Relaxed structures: PtNiS4

In PtNiS4, a fraction x of the Ni atoms was replaced by Pd. Every composition used one cell of 12 atoms with 2 of these sites, and the atoms and the lattice relaxed.

PtNiS4 (P-1), relaxed in r2SCAN+D3(BJ) (our DFT code):
{"group": "P-1", "cell": {"a": 3.467, "b": 5.968, "c": 6.009, "alpha": 119.46, "beta": 106.74, "gamma": 90.0}, "sites": [["Ni", "1a", 0, 0, 0], ["Pt", "1e", 0.5, 0.5, 0], ["S", "2i", 0.1217, 0.4416, 0.2436], ["S", "2i", 0.381, 0.0357, 0.7611]]}

PtNiS4 (P-1), relaxed in rVV10 (our DFT code):
{"group": "P-1", "cell": {"a": 3.542, "b": 6.028, "c": 6.052, "alpha": 60.63, "beta": 73.02, "gamma": 72.94}, "sites": [["Ni", "1a", 0, 0, 0], ["Pt", "1h", 0.5, 0.5, 0.5], ["S", "2i", 0.1239, 0.1964, 0.5556], ["S", "2i", 0.3782, 0.2777, 0.9666]]}

PtNiS4 (P-1), relaxed in r2SCAN+rVV10 (our DFT code):
{"group": "P-1", "cell": {"a": 3.468, "b": 5.971, "c": 6.045, "alpha": 119.25, "beta": 106.66, "gamma": 90.01}, "sites": [["Ni", "1a", 0, 0, 0], ["Pt", "1e", 0.5, 0.5, 0], ["S", "2i", 0.1211, 0.4408, 0.2422], ["S", "2i", 0.3814, 0.0366, 0.7627]]}

PtNiS4 (P-1), relaxed in HSE06+D3(BJ) (our DFT code):
{"group": "P-1", "cell": {"a": 3.446, "b": 5.759, "c": 5.793, "alpha": 61.62, "beta": 72.77, "gamma": 72.64}, "sites": [["Ni", "1a", 0, 0, 0], ["Pt", "1h", 0.5, 0.5, 0.5], ["S", "2i", 0.1266, 0.1925, 0.5537], ["S", "2i", 0.3755, 0.2809, 0.9702]]}

PtNiS4 (P-1), relaxed in LDA (SIESTA):
{"group": "P-1", "cell": {"a": 3.471, "b": 5.59, "c": 5.612, "alpha": 64.54, "beta": 72.13, "gamma": 72.04}, "sites": [["Ni", "1a", 0, 0, 0], ["Pt", "1h", 0.5, 0.5, 0.5], ["S", "2i", 0.1328, 0.1857, 0.5471], ["S", "2i", 0.3688, 0.2877, 0.9779]]}

Pt2NiPdS8 (P-1), relaxed in rVV10 (our DFT code):
{"group": "P-1", "cell": {"a": 6.063, "b": 6.082, "c": 7.181, "alpha": 72.82, "beta": 72.77, "gamma": 61.18}, "sites": [["Ni", "1b", 0, 0, 0.5], ["Pd", "1a", 0, 0, 0], ["Pt", "2i", 0.5, 0.5008, 0.7472], ["S", "2i", 0.1981, 0.5558, 0.5616], ["S", "2i", 0.2075, 0.5383, 0.0634], ["S", "2i", 0.2854, 0.9646, 0.677], ["S", "2i", 0.2873, 0.962, 0.1977]]}

Pt2NiPdS8 (P-1), relaxed in HSE06+D3(BJ) (our DFT code):
{"group": "P-1", "cell": {"a": 5.77, "b": 5.795, "c": 6.987, "alpha": 72.52, "beta": 72.42, "gamma": 62.57}, "sites": [["Ni", "1b", 0, 0, 0.5], ["Pd", "1a", 0, 0, 0], ["Pt", "2i", 0.4999, 0.4988, 0.253], ["S", "2i", 0.1934, 0.5535, 0.5635], ["S", "2i", 0.2031, 0.536, 0.0647], ["S", "2i", 0.2886, 0.9692, 0.6758], ["S", "2i", 0.2907, 0.9656, 0.1959]]}

Pt2NiPdS8 (P-1), relaxed in LDA (SIESTA) (doubtful: it relaxed to a cell whose proportions differ from the given one's by over 8%):
{"group": "P-1", "cell": {"a": 5.623, "b": 5.647, "c": 7.043, "alpha": 71.77, "beta": 71.7, "gamma": 65.04}, "sites": [["Ni", "1b", 0, 0, 0.5], ["Pd", "1a", 0, 0, 0], ["Pt", "2i", 0.4997, 0.5009, 0.7473], ["S", "2i", 0.1873, 0.547, 0.5666], ["S", "2i", 0.197, 0.5282, 0.0689], ["S", "2i", 0.2962, 0.9762, 0.6704], ["S", "2i", 0.2973, 0.9733, 0.1926]]}

PtPdS4 (C2/m), relaxed in r2SCAN+D3(BJ) (our DFT code):
{"group": "C2/m", "cell": {"a": 11.703, "b": 3.551, "c": 6.143, "beta": 121.64}, "sites": [["Pd", "2a", 0, 0, 0], ["Pt", "2d", 0, 0.5, 0.5], ["S", "4i", 0.1227, 0, 0.4571], ["S", "4i", 0.1237, 0.5, 0.956]]}

PtPdS4 (started in C2/m), relaxed in rVV10 (our DFT code):
{"group": "P-1", "cell": {"a": 3.63, "b": 6.107, "c": 6.109, "alpha": 61.85, "beta": 72.73, "gamma": 72.71}, "sites": [["Pd", "1a", 0, 0, 0], ["Pt", "1h", 0.5, 0.5, 0.5], ["S", "2i", 0.1258, 0.2088, 0.5396], ["S", "2i", 0.372, 0.296, 0.9596]]}

PtPdS4 (C2/m), relaxed in r2SCAN+rVV10 (our DFT code):
{"group": "C2/m", "cell": {"a": 11.785, "b": 3.551, "c": 6.145, "beta": 121.41}, "sites": [["Pd", "2a", 0, 0, 0], ["Pt", "2d", 0, 0.5, 0.5], ["S", "4i", 0.122, 0, 0.4564], ["S", "4i", 0.1229, 0.5, 0.9552]]}

PtPdS4 (C2/m), relaxed in HSE06+D3(BJ) (our DFT code):
{"group": "C2/m", "cell": {"a": 11.011, "b": 3.534, "c": 6.109, "beta": 123.59}, "sites": [["Pd", "2a", 0, 0, 0], ["Pt", "2d", 0, 0.5, 0.5], ["S", "4i", 0.1301, 0, 0.4635], ["S", "4i", 0.1318, 0.5, 0.9643]]}

PtPdS4 (started in C2/m), relaxed in LDA (SIESTA) (doubtful: it relaxed to a cell whose proportions differ from the given one's by over 8%):
{"group": "P-1", "cell": {"a": 3.559, "b": 5.661, "c": 5.669, "alpha": 65.9, "beta": 71.74, "gamma": 71.7}, "sites": [["Pd", "1a", 0, 0, 0], ["Pt", "1h", 0.5, 0.5, 0.5], ["S", "2i", 0.1361, 0.1978, 0.53], ["S", "2i", 0.3615, 0.3077, 0.971]]}
